Relaxed structures: WMnNi2

Films of WMnNi2 with (100) faces were cut to different thicknesses. Each has the bulk's composition, and bare surfaces. Indices refer to the conventional cell of the ordered crystal (I4/mmm). On the tetragonal axes of the simpler crystal in which Mn and W aren't told apart, (100) is of the type {110}. The in-plane lattice was held at the bulk's, and all atoms relaxed.

The (100) surface of WMnNi2 (I4/mmm), 3.5 Å film, spin-polarized, relaxed in PBEsol:
8
Lattice="3.5427 0 0 0 7.474 0 0 0 14.7714" pbc="T T F"
Mn 1.771 0 6.238
Ni 0 1.989 6.599
Ni 0 5.485 6.599
W 1.771 3.737 6.737
W 0 0 8.034
Ni 1.771 1.748 8.172
Ni 1.771 5.726 8.172
Mn 0 3.737 8.534

The (100) surface of WMnNi2 (I4/mmm), 5.3 Å film, spin-polarized, relaxed in PBEsol:
12
Lattice="3.5427 0 0 0 7.474 0 0 0 16.5427" pbc="T T F"
Mn 1.771 0 6.331
Ni 0 1.926 6.6
W 1.771 3.737 6.623
Ni 0 5.549 6.6
W 0 0 8.271
Ni 1.771 1.871 8.271
Mn 0 3.737 8.271
Ni 1.771 5.603 8.271
Ni 0 1.926 9.943
W 1.771 3.737 9.919
Ni 0 5.549 9.943
Mn 1.771 0 10.212

The (100) surface of WMnNi2 (I4/mmm), 7.1 Å film, spin-polarized, relaxed in PBEsol:
16
Lattice="3.5427 0 0 0 7.474 0 0 0 18.3141" pbc="T T F"
Mn 1.771 0 6.287
Ni 0 1.898 6.633
W 1.771 3.737 6.647
Ni 0 5.576 6.633
Mn 0 3.737 8.224
W 0 0 8.256
Ni 1.771 1.865 8.298
Ni 1.771 5.609 8.298
Ni 0 1.872 10.016
Ni 0 5.602 10.016
Mn 1.771 0 10.09
W 1.771 3.737 10.058
W 0 0 11.667
Ni 1.771 1.839 11.681
Ni 1.771 5.635 11.681
Mn 0 3.737 12.027
